Relaxed structures: Zn2Sn2NAs3

In Zn2Sn2NAs3, one Zn atom in 8 was replaced by In or Hg. All runs used one cell of 32 atoms, in which the atoms and the lattice relaxed.

Zn2Sn2NAs3 (C2), relaxed in r2SCAN:
{"group": "C2", "cell": {"a": 12.341, "b": 5.627, "c": 5.581, "beta": 116.47}, "sites": [["As", "2a", 0, 0.7275, 0], ["As", "4c", 0.2487, 0.7088, 0.7825], ["N", "2b", 0, 0.2135, 0.5], ["Sn", "4c", 0.1168, 0.4265, 0.3945], ["Zn", "4c", 0.1067, 0.9995, 0.8102]]}

Zn2Sn2NAs3 (C2), relaxed in PBEsol:
{"group": "C2", "cell": {"a": 12.254, "b": 5.617, "c": 5.55, "beta": 116.23}, "sites": [["As", "2a", 0, 0.7307, 0], ["As", "4c", 0.2479, 0.7066, 0.7877], ["N", "2b", 0, 0.213, 0.5], ["Sn", "4c", 0.1177, 0.4263, 0.3934], ["Zn", "4c", 0.1054, 0.0004, 0.806]]}

Zn2Sn2NAs3 (C2), relaxed in r2SCAN+SOC:
{"group": "C2", "cell": {"a": 12.342, "b": 5.626, "c": 5.581, "beta": 116.49}, "sites": [["As", "2a", 0, 0.7275, 0], ["As", "4c", 0.2488, 0.709, 0.7825], ["N", "2b", 0, 0.2133, 0.5], ["Sn", "4c", 0.1168, 0.4265, 0.3946], ["Zn", "4c", 0.1067, 0.9994, 0.8103]]}

Zn2Sn2NAs3 (C2), relaxed in HSE06:
{"group": "C2", "cell": {"a": 12.343, "b": 5.633, "c": 5.579, "beta": 116.43}, "sites": [["As", "2a", 0, 0.7226, 0], ["As", "4c", 0.249, 0.7092, 0.78], ["N", "2b", 0, 0.2174, 0.5], ["Sn", "4c", 0.1171, 0.4261, 0.3959], ["Zn", "4c", 0.1066, 0.9999, 0.8101]]}

Zn2Sn2NAs3 (C2), relaxed in HSEsol:
{"group": "C2", "cell": {"a": 12.219, "b": 5.583, "c": 5.524, "beta": 116.36}, "sites": [["As", "2a", 0, 0.7248, 0], ["As", "4c", 0.2487, 0.7083, 0.7825], ["N", "2b", 0, 0.2168, 0.5], ["Sn", "4c", 0.1174, 0.4262, 0.3954], ["Zn", "4c", 0.1059, 0.9999, 0.8084]]}

In substituting for Zn in Zn2Sn2NAs3 (C2), 1 in 8, relaxed in r2SCAN:
32
Lattice="-2.5199 5.6623 5.0387 -2.5171 -5.6684 5.047 12.4535 -0.003 -0.0759" pbc="T T T"
Zn 10.631 0.001 0.845
As 2.583 1.194 1.06
Sn 6.711 -0.416 1.953
N 11.181 1.233 2.399
N 4.987 -1.607 2.472
Sn 9.447 -3.298 2.957
Sn 3.301 -0.382 3.005
Sn 9.459 2.442 2.97
As 1.287 -1.782 3.888
As 7.36 1.202 3.882
As 1.116 4.025 3.908
Zn 5.507 -2.823 4.028
In -0.694 -0.102 4.139
Zn 5.523 2.825 4.055
As 9.928 4.152 4.946
As 3.741 -4.373 5.035
As 9.771 -1.605 4.984
As 3.715 1.301 5.007
Zn 8.054 0.022 5.943
Zn 1.954 2.87 5.936
Zn 1.937 -2.889 6.036
As 6.25 -1.634 6.08
As 6.295 4.018 6.089
As 0.12 1.247 6.24
Sn -2.046 -3.255 7.015
Sn 4.135 -0.425 6.98
Sn -2.108 2.396 6.964
N 2.446 -1.64 7.547
N 8.662 1.192 7.49
Sn 0.752 -0.444 8.128
As 4.799 1.185 8.912
Zn -3.233 -0.012 9.11

In substituting for Zn in Zn2Sn2NAs3 (C2), 1 in 8, relaxed in PBEsol:
32
Lattice="-2.4991 5.6509 5.0233 -2.4961 -5.6511 5.025 12.371 -0.0032 -0.0651" pbc="T T T"
Zn 10.57 0.009 0.872
Sn 6.683 -0.412 1.948
N 11.113 1.222 2.402
N 4.957 -1.601 2.462
Sn 9.371 -3.293 2.956
Sn 3.273 -0.375 3
Sn 9.395 2.434 2.975
As 1.287 -1.805 3.892
As 7.299 1.195 3.898
As 1.09 4.009 3.919
Zn 5.467 -2.804 3.995
Zn 5.484 2.826 4.034
In -0.683 -0.117 4.117
As 9.863 4.165 4.936
As 3.723 -4.336 5.018
As 9.682 -1.589 4.976
As 3.698 1.316 4.998
Zn 1.957 2.877 5.932
Zn 1.934 -2.876 6.043
As 6.229 -1.639 6.042
Zn 7.999 0.035 5.951
As 0.086 -4.466 6.058
As 6.279 4.004 6.054
As 0.148 1.244 6.197
Sn -2.078 2.393 6.926
Sn -2.017 -3.245 6.983
Sn 4.123 -0.424 6.961
N 2.433 -1.634 7.528
N 8.611 1.19 7.474
Sn 0.741 -0.435 8.108
As 4.751 1.178 8.913
Zn -3.21 -0.001 9.058

In substituting for Zn in Zn2Sn2NAs3 (C2), 1 in 8, relaxed in r2SCAN+SOC:
32
Lattice="-2.5211 5.6617 5.0389 -2.5175 -5.6663 5.046 12.4516 -0.004 -0.0788" pbc="T T T"
Zn 10.629 0 0.843
As 2.581 1.194 1.06
Sn 6.708 -0.415 1.951
N 11.179 1.231 2.395
N 4.986 -1.607 2.47
Sn 9.446 -3.297 2.953
Sn 3.3 -0.382 3.004
Sn 9.457 2.441 2.968
As 1.286 -1.781 3.887
As 7.358 1.202 3.879
As 1.115 4.025 3.907
Zn 5.507 -2.823 4.025
In -0.695 -0.101 4.138
Zn 5.521 2.824 4.053
As 9.925 4.15 4.943
As 3.739 -4.371 5.031
As 9.768 -1.605 4.98
As 3.713 1.301 5.006
Zn 8.05 0.022 5.939
Zn 1.952 2.869 5.935
Zn 1.935 -2.888 6.033
As 6.247 -1.634 6.078
As 6.291 4.018 6.088
As 0.117 1.247 6.239
Sn -2.048 -3.253 7.013
Sn 4.132 -0.424 6.978
Sn -2.109 2.397 6.964
N 2.444 -1.64 7.544
N 8.659 1.191 7.486
Sn 0.751 -0.444 8.126
As 4.797 1.185 8.909
Zn -3.234 -0.01 9.109

In substituting for Zn in Zn2Sn2NAs3 (C2), 1 in 8, relaxed in HSE06:
32
Lattice="-2.5047 5.6726 5.042 -2.5048 -5.68 5.0502 12.443 0.0002 -0.0471" pbc="T T T"
Zn 10.629 0.009 0.882
As 2.578 1.189 1.072
Sn 6.709 -0.414 1.976
N 11.182 1.249 2.445
N 4.989 -1.59 2.486
Sn 9.449 -3.296 2.98
Sn 3.3 -0.387 3.01
Sn 9.457 2.447 2.995
As 1.288 -1.785 3.89
As 7.369 1.2 3.901
As 1.128 4.036 3.914
Zn 5.516 -2.819 4.04
In -0.685 -0.095 4.15
Zn 5.517 2.836 4.066
As 9.786 -1.629 5.014
As 3.714 1.274 5.016
As 9.932 4.132 4.972
As 3.758 -4.401 5.051
Zn 8.069 0.029 5.977
Zn 1.965 2.88 5.957
Zn 1.953 -2.887 6.055
As 6.262 -1.641 6.115
As 6.3 4.019 6.121
As 0.117 1.242 6.261
Sn -2.027 -3.262 7.033
Sn 4.148 -0.424 7.001
Sn -2.094 2.408 6.976
N 8.673 1.221 7.519
N 2.458 -1.62 7.564
Sn 0.77 -0.442 8.146
As 4.833 1.182 8.928
Zn -3.218 0 9.109

Hg substituting for Zn in Zn2Sn2NAs3 (C2), 1 in 8, relaxed in r2SCAN:
32
Lattice="-2.4857 5.658 5.0265 -2.4809 -5.6684 5.0406 12.3886 -0.0054 -0.0208" pbc="T T T"
Zn 10.577 0.011 0.886
As 2.553 1.182 1.092
Sn 6.701 -0.416 1.995
N 11.087 1.3 2.352
N 4.987 -1.601 2.507
Sn 9.422 -3.282 3.016
Sn 3.27 -0.409 3.024
Sn 9.423 2.457 2.996
As 1.291 -1.794 3.936
As 7.355 1.196 3.921
As 1.125 4.008 3.926
Zn 5.505 -2.825 4.062
Hg -0.678 -0.116 4.102
Zn 5.51 2.821 4.082
As 9.758 -1.619 5.033
As 3.697 1.286 5.007
As -2.481 4.119 5.029
As 3.747 -4.397 5.069
Zn 8.061 0.022 5.98
Zn 1.95 2.866 5.976
Zn 1.943 -2.896 6.053
As 6.242 -1.623 6.105
As 6.301 4.001 6.117
As 0.164 1.217 6.213
Sn -2.031 -3.241 7.009
Sn 4.131 -0.421 6.985
Sn -2.01 2.389 6.993
N 2.459 -1.643 7.568
N -3.721 1.2 7.554
Sn 0.766 -0.429 8.123
As 4.816 1.163 8.914
Zn -3.17 -0.009 9.109

Hg substituting for Zn in Zn2Sn2NAs3 (C2), 1 in 8, relaxed in PBEsol:
32
Lattice="-2.4594 5.6448 5.0064 -2.4553 -5.6518 5.0164 12.3056 -0.0045 0.0022" pbc="T T T"
Zn 10.516 0.019 0.921
As 2.552 1.17 1.069
Sn 6.675 -0.411 1.993
N 11.019 1.29 2.377
N 4.958 -1.593 2.508
Sn 9.351 -3.273 3.027
Sn 3.238 -0.404 3.027
Sn 9.353 2.452 3.013
As 1.281 -1.819 3.946
As 7.289 1.187 3.944
As 1.105 3.992 3.941
Zn 5.47 -2.806 4.036
Hg -0.664 -0.134 4.044
Zn 5.47 2.821 4.065
As 9.69 -1.592 5.034
As 3.677 1.302 5.002
As -2.454 4.13 5.011
As 3.732 -4.357 5.056
Zn 8.02 0.038 5.996
Zn 1.952 2.872 5.983
Zn 1.946 -2.886 6.068
As 6.235 -1.627 6.07
As 0.202 1.195 6.145
As 6.294 3.983 6.085
Sn -1.994 -3.226 6.978
Sn 4.127 -0.422 6.965
Sn -1.962 2.375 6.951
N -3.68 1.199 7.522
N 2.452 -1.638 7.553
Sn 0.762 -0.417 8.099
As 4.776 1.152 8.917
Zn -3.139 0.001 9.05

Hg substituting for Zn in Zn2Sn2NAs3 (C2), 1 in 8, relaxed in r2SCAN+SOC:
32
Lattice="-2.4864 5.6552 5.0251 -2.4806 -5.6642 5.038 12.3889 -0.0063 -0.0212" pbc="T T T"
Zn 10.579 0.008 0.887
As 2.554 1.181 1.091
Sn 6.7 -0.417 1.993
N 11.089 1.295 2.355
N 4.985 -1.603 2.505
Sn 9.423 -3.278 3.014
Sn 3.269 -0.409 3.023
Sn 9.424 2.452 2.997
As 1.284 -1.785 3.934
As 7.354 1.194 3.919
As 1.125 4.006 3.923
Zn 5.506 -2.824 4.06
Hg -0.676 -0.111 4.106
Zn 5.51 2.819 4.079
As 9.765 -1.614 5.029
As 3.698 1.285 5.005
As -2.482 4.116 5.028
As 3.746 -4.394 5.065
Zn 1.943 -2.891 6.046
Zn 8.063 0.02 5.976
Zn 1.95 2.862 5.972
As 6.243 -1.624 6.103
As 6.299 3.999 6.114
As 0.159 1.217 6.21
Sn -2.03 -3.239 7.006
Sn 4.133 -0.42 6.983
Sn -2.012 2.389 6.993
N 2.459 -1.641 7.564
N -3.722 1.2 7.551
Sn 0.766 -0.429 8.118
As 4.818 1.163 8.912
Zn -3.171 -0.008 9.105

Hg substituting for Zn in Zn2Sn2NAs3 (C2), 1 in 8, relaxed in HSE06:
32
Lattice="-2.4988 5.6642 5.0285 -2.4771 -5.6575 5.0316 12.3972 -0.0238 -0.028" pbc="T T T"
Zn 10.592 -0.001 0.881
As 2.545 1.185 1.102
Sn 6.703 -0.433 1.999
N 11.096 1.299 2.359
N 4.984 -1.592 2.5
Sn 9.44 -3.293 2.994
Sn 3.276 -0.413 3.009
Sn 9.435 2.439 2.989
As 1.286 -1.759 3.91
As 7.363 1.197 3.898
As 1.129 4.013 3.909
Zn 5.512 -2.827 4.056
Hg -0.682 -0.109 4.102
Zn 5.508 2.819 4.075
As 9.761 -1.646 5.011
As 3.695 1.253 5.006
As -2.491 4.093 5.038
As 3.754 -4.427 5.059
Zn 1.951 -2.878 6.019
Zn 8.062 0.021 5.964
Zn 1.939 2.86 5.966
As 6.231 -1.627 6.113
As 6.279 4 6.124
As 0.127 1.216 6.217
Sn -2.029 -3.231 7.002
Sn 4.136 -0.424 6.989
Sn -2.012 2.393 7.009
N 2.455 -1.618 7.554
N -3.732 1.232 7.552
Sn 0.766 -0.425 8.104
As 4.829 1.175 8.894
Zn -3.175 0.004 9.106

Hg substituting for Zn in Zn2Sn2NAs3 (C2), 1 in 8, relaxed in HSEsol:
32
Lattice="-2.4698 5.6083 4.975 -2.4501 -5.6067 4.9829 12.2698 -0.0216 -0.0218" pbc="T T T"
Zn 10.487 -0.001 0.882
As 2.523 1.172 1.083
Sn 6.64 -0.428 1.985
N 10.982 1.288 2.342
N 4.932 -1.577 2.48
Sn 9.337 -3.259 2.973
Sn 3.234 -0.409 2.983
Sn 9.329 2.418 2.965
As 1.276 -1.768 3.882
As 7.28 1.184 3.876
As 1.111 3.974 3.884
Zn 5.451 -2.8 4.013
Hg -0.66 -0.12 4.026
Zn 5.448 2.794 4.032
As 3.719 -4.376 5.016
As 9.669 -1.616 4.97
As 3.659 1.25 4.96
As -2.461 4.063 4.988
Zn 7.988 0.016 5.915
Zn 1.925 2.831 5.915
Zn 1.938 -2.859 5.978
As 6.176 -1.616 6.045
As 0.14 1.192 6.13
As 6.226 3.959 6.055
Sn -2.001 -3.199 6.935
Sn 4.099 -0.423 6.922
Sn -1.982 2.358 6.928
N 2.43 -1.606 7.486
N -3.692 1.216 7.476
Sn 0.753 -0.422 8.023
As 4.774 1.16 8.82
Zn -3.143 0.003 9.008
